Relaxed structures: ScGa2AlN4

In ScGa2AlN4, one Sc atom in 4 was replaced by Er, Hf or Pb. All runs used one cell of 32 atoms, in which the atoms and the lattice relaxed.

Hf substituting for Sc in ScGa2AlN4 (Pm), 1 in 4, spin-polarized, relaxed in PBEsol (VASP):
32
Lattice="-5.1964 0 -5.6292 5.2211 0 -5.6518 5.2088 -6.5052 -0.0113" pbc="T T T"
N 3.162 -4.879 -10.3
Al 2.604 -3.233 -9.376
N 5.932 -6.47 -9.33
N 8.459 -6.504 -7.579
N 3.258 -3.25 -7.564
N -1.951 -0.003 -7.553
Ga 5.226 -6.5 -7.518
Ga 5.226 -3.257 -7.518
Ga 0.013 -3.232 -7.53
N 0.672 -4.879 -6.668
N 5.871 -4.879 -6.658
N 0.666 -1.617 -6.674
Ga 2.643 -4.879 -6.623
Ga 7.816 -4.879 -6.65
Ga -2.59 -1.63 -6.6
Ga 2.619 -1.623 -6.611
Hf 0.026 -4.879 -4.723
N 3.097 -4.879 -4.669
Sc 5.228 -4.879 -4.684
N -2.098 -1.619 -4.652
Sc 0.035 -1.632 -4.702
N 3.11 -1.633 -4.663
Sc 5.243 -1.621 -4.713
N 0.71 -3.288 -3.678
Al 2.608 -3.252 -3.745
N 5.925 -3.25 -3.689
Al -2.601 -0.001 -3.734
N 0.716 -0.002 -3.677
Al 2.592 -0.02 -3.735
N 3.238 -3.253 -1.928
Ga 0.001 -0.021 -1.89
N 0.654 -1.636 -1.033

Pb substituting for Sc in ScGa2AlN4 (Pm), 1 in 4, spin-polarized, relaxed in PBEsol (VASP):
32
Lattice="-5.2354 0 -5.629 5.3012 0 -5.6896 5.2683 -6.4687 -0.0303" pbc="T T T"
Al 2.593 -3.191 -9.402
N 0.871 -0.056 -9.284
N 8.612 -6.457 -7.605
Ga 0.048 -3.217 -7.562
N 3.34 -3.212 -7.615
Ga 5.316 -3.213 -7.582
N -1.928 -0.023 -7.585
Ga 0.048 -0.021 -7.552
N 0.81 -4.852 -6.83
Ga 2.75 -4.852 -6.651
N 5.923 -4.852 -6.749
Ga 7.873 -4.852 -6.701
N 0.719 -1.623 -6.672
Ga -2.594 -1.626 -6.604
Ga 2.674 -1.609 -6.634
Pb -0.058 -4.852 -4.747
N 3.246 -4.852 -4.707
Sc 5.406 -4.852 -4.74
N 8.09 -4.852 -4.712
Sc 0.033 -1.662 -4.718
N -2.09 -1.63 -4.663
N 3.178 -1.605 -4.693
Sc 5.301 -1.572 -4.749
Al 2.711 -6.459 -3.763
Al 2.711 -3.244 -3.763
N 5.949 -3.172 -3.721
N 0.681 -0.062 -3.69
Al 2.56 -0.043 -3.743
N 0.839 -3.179 -3.625
N 3.311 -3.246 -1.915
Ga 0.015 -0.018 -1.903
N 0.686 -1.612 -1.012
